Relaxed structures: Ni2SiGe

Films of Ni2SiGe with (010) faces were cut to different thicknesses. Each has the bulk's composition, and bare surfaces. Indices refer to the conventional cell of the ordered crystal (Pmc21). The in-plane lattice was held at the bulk's, and all atoms relaxed.

The (010) surface of Ni2SiGe (Pmc21), 11.3 Å film, relaxed in PBEsol (GPAW):
16
Lattice="5.2254 0 0 0 3.3937 0 0 0 23.5399" pbc="T T F"
Ni 0.153 0.848 6.835
Ge 1.746 2.545 6.962
Si 3.543 0.848 8.074
Ni 5.168 2.545 8.627
Ni 2.518 2.545 9.287
Si 0.943 0.848 9.845
Ge 4.232 2.545 10.84
Ni 2.6 0.848 11.412
Ni 5.213 0.848 12.128
Ge 1.619 2.545 12.7
Si 3.556 0.848 13.695
Ni 5.13 2.545 14.253
Ni 2.555 2.545 14.913
Si 0.93 0.848 15.466
Ge 4.358 2.545 16.577
Ni 2.765 0.848 16.705
